Crystal record: HfTi4S10 (C2/m)

This crystal was derived from HfSn4S10 (C2/m; itself made from SnS2 by substitution) by replacing Sn by Ti.

Our DFT code relaxed the cell in r2SCAN+rVV10, with our DFT code's soft PAW datasets, plane waves to 500 eV, Gaussian smearing of 0.02 eV. That geometry also served for G0W0@r2SCAN (VASP).

Computing times, on virtual CPUs of a shared Intel Xeon server
Method | k-points | One run
r2SCAN+rVV10 (our DFT code) | 6×3×6 | 2.5 min on 2 CPUs
rMS-RPBEl (VASP) | 6×3×6 | not given
r2SCAN+rVV10+SOC (our DFT code) | 6×3×6 | 3.7 min on 4 CPUs
HSE06 (our DFT code) | 4×2×4 | 2.5 min on 2 CPUs
G0W0@r2SCAN (VASP) | 4×2×4 | not given
One run is the wall time to compute the 15-atom cell from scratch, at fixed geometry with those k-points, plus any analysis of its bands, orbitals and charges, which differs between methods.

The G0W0@r2SCAN gap is rough, as its basis and k-mesh aren't fully converged. The formation energy's elemental references include the S8 molecule.

The crystal is monoclinic (C2/m). Its primitive cell in POSCAR format:
HfTi4S10
1.0
0 3.4664 0
-1.8515 0 8.1146
10.6555 -1.7332 -0.0823
S Ti Hf
10 4 1
Direct
0.7815 0.1783 0.5631
0.413 0.4233 0.8261
0.1827 0.3739 0.3654
0.8173 0.6261 0.6346
0.587 0.5767 0.1739
0.2185 0.8217 0.4369
0.9798 0.7875 0.9596
0.6194 0.0177 0.2387
0.3806 0.9823 0.7613
0.0202 0.2125 0.0404
0.7993 0.9017 0.5986
0.2007 0.0983 0.4014
0.6016 0.2923 0.2032
0.3984 0.7077 0.7968
0 0.5 0

At 0 K, r2SCAN+rVV10 finds it unstable, with imaginary vibration at the zone centre (down to 42i cm⁻¹).

Band gap (eV): r2SCAN+rVV10 gives 0.32, G0W0@r2SCAN gives 1.00
Formation energy (eV/atom): r2SCAN+rVV10 gives −1.643
Volume per atom (Å³): r2SCAN+rVV10 gives 19.95
Harmonic-mean hole mass (m_e): r2SCAN+rVV10 gives 0.25

In r2SCAN+rVV10 the gap is indirect; the valence edge is mainly S p; the conduction edge is mainly Ti d. Local-orbital WC in the program GPAW disagrees on the band gap, giving 0.02 eV. evGW0@PBEsol in the program VASP has no result, as it needs a gap in the underlying bands, and they have none.